Relaxed structures: Sc2GaAlN4

In Sc2GaAlN4, every Sc atom was replaced by Y or In. Each began in the structure of Sc2GaAlN4, and the atoms and the lattice relaxed within its symmetry.

Sc2GaAlN4 (P3m1), relaxed in r2SCAN (VASP):
{"group": "P3m1", "cell": {"a": 3.327, "c": 10.57}, "sites": [["Al", "1a", 0, 0, 0.4943], ["Ga", "1b", "1/3", "2/3", 0.2621], ["N", "1a", 0, 0, 0.2076], ["N", "1a", 0, 0, 0.6715], ["N", "1b", "1/3", "2/3", 0.4485], ["N", "1b", "1/3", "2/3", 0.9364], ["Sc", "1a", 0, 0, 0.0044], ["Sc", "1b", "1/3", "2/3", 0.7351]]}

Y2GaAlN4 (P3m1), relaxed in r2SCAN (VASP):
{"group": "P3m1", "cell": {"a": 3.472, "c": 11.072}, "sites": [["Al", "1a", 0, 0, 0.4871], ["Ga", "1b", "1/3", "2/3", 0.2724], ["N", "1a", 0, 0, 0.2237], ["N", "1a", 0, 0, 0.6546], ["N", "1b", "1/3", "2/3", 0.4478], ["N", "1b", "1/3", "2/3", 0.9347], ["Y", "1a", 0, 0, 0.0135], ["Y", "1b", "1/3", "2/3", 0.7264]]}

Y2GaAlN4 (P3m1), relaxed in PBEsol (Quantum ESPRESSO):
{"group": "P3m1", "cell": {"a": 3.462, "c": 10.994}, "sites": [["Al", "1a", 0, 0, 0.4865], ["Ga", "1b", "1/3", "2/3", 0.2713], ["N", "1a", 0, 0, 0.2234], ["N", "1a", 0, 0, 0.6559], ["N", "1b", "1/3", "2/3", 0.4479], ["N", "1b", "1/3", "2/3", 0.935], ["Y", "1a", 0, 0, 0.0132], ["Y", "1b", "1/3", "2/3", 0.7268]]}

In2GaAlN4 (P3m1), relaxed in r2SCAN (VASP):
{"group": "P3m1", "cell": {"a": 3.34, "c": 10.95}, "sites": [["Al", "1a", 0, 0, 0.4922], ["Ga", "1b", "1/3", "2/3", 0.2656], ["In", "1a", 0, 0, 0.0118], ["In", "1b", "1/3", "2/3", 0.7387], ["N", "1a", 0, 0, 0.2109], ["N", "1a", 0, 0, 0.6623], ["N", "1b", "1/3", "2/3", 0.4437], ["N", "1b", "1/3", "2/3", 0.9349]]}

In2GaAlN4 (P3m1), held on the lattice of Sc2GaAlN4, relaxed in r2SCAN (VASP):
{"group": "P3m1", "cell": {"a": 3.327, "c": 10.572}, "sites": [["Al", "1a", 0, 0, 0.49], ["Ga", "1b", "1/3", "2/3", 0.2641], ["In", "1a", 0, 0, 0.0107], ["In", "1b", "1/3", "2/3", 0.7369], ["N", "1a", 0, 0, 0.2131], ["N", "1a", 0, 0, 0.6635], ["N", "1b", "1/3", "2/3", 0.4452], ["N", "1b", "1/3", "2/3", 0.9365]]}

In2GaAlN4 (P3m1), held on the lattice of Sc2GaAlN4, relaxed in PBEsol (Quantum ESPRESSO):
{"group": "P3m1", "cell": {"a": 3.318, "c": 10.479}, "sites": [["Al", "1a", 0, 0, 0.4893], ["Ga", "1b", "1/3", "2/3", 0.2631], ["In", "1a", 0, 0, 0.0102], ["In", "1b", "1/3", "2/3", 0.7371], ["N", "1a", 0, 0, 0.213], ["N", "1a", 0, 0, 0.6649], ["N", "1b", "1/3", "2/3", 0.4453], ["N", "1b", "1/3", "2/3", 0.9371]]}
